Computed properties of Cd2BiTaO6 (R-3)

The starting structure is that of Ba2BiTaO6 (R-3), with Ba replaced by Cd.

Method
PBE: plane-wave DFT (VASP), gave the structure
HSE06@PBE: hybrid DFT (GPAW), at the PBE geometry
MACE-MPA-0: machine-learned potential, relaxed for itself
LAK: meta-GGA DFT (VASP), at the PBE geometry

Computing times, on virtual CPUs of a shared server
Method | k-points | One run
PBE (VASP) | 6×6×6 | not given
LAK (VASP) | 6×6×6 | not given
HSE06@PBE (GPAW) | 3×3×3 | 2.8 min on 4 CPUs
MACE-MPA-0 | n/a | under 1 s on 1 CPU
One run is the wall time to compute the 10-atom cell from scratch, at fixed geometry with those k-points, plus any analysis of its bands, orbitals and charges, which differs between methods.

The HSE06@PBE k-mesh misses a band edge, which was reached by a step of 0.24 eV along the PBE bands. Spin-orbit coupling is left out of the properties listed below, though the crystal holds Bi.

Structure
{"space_group": "R-3 (No. 148, hexagonal axes)", "abc_angstrom": [5.821, 5.821, 14.525], "angles": [90, 90, 120], "sites": [["O", "18f", 0.0438, 0.3961, 0.2482], ["Cd", "6c", 0, 0, 0.2743], ["Ta", "3b", 0, 0, 0.5], ["Bi", "3a", 0, 0, 0]]}

Ta has 6 O at 2.02 Å; Cd has 6 O at 2.22 to 2.66 Å; Bi has 6 O at 2.38 Å.

Stability
At 0 K, PBE finds it unstable, with imaginary vibration at the zone centre (down to 50i cm⁻¹), though local-orbital PBE in the program SIESTA finds no imaginary vibration at the zone centre.

Properties
Band gap (eV): PBE gives 2.00, HSE06@PBE gives 3.12, LAK gives 2.53
Formation energy (eV/atom): PBE gives −1.715, MACE-MPA-0 gives −1.868
Volume per atom (Å³): PBE gives 14.21, MACE-MPA-0 gives 14.20
Bulk modulus (GPa): PBE gives 141, MACE-MPA-0 gives 137
Harmonic-mean electron mass (m_e): PBE gives 0.440, LAK gives 0.476
Shear modulus (GPa): PBE gives 61, MACE-MPA-0 gives 54

In PBE the gap is direct; the valence edge is mainly O p.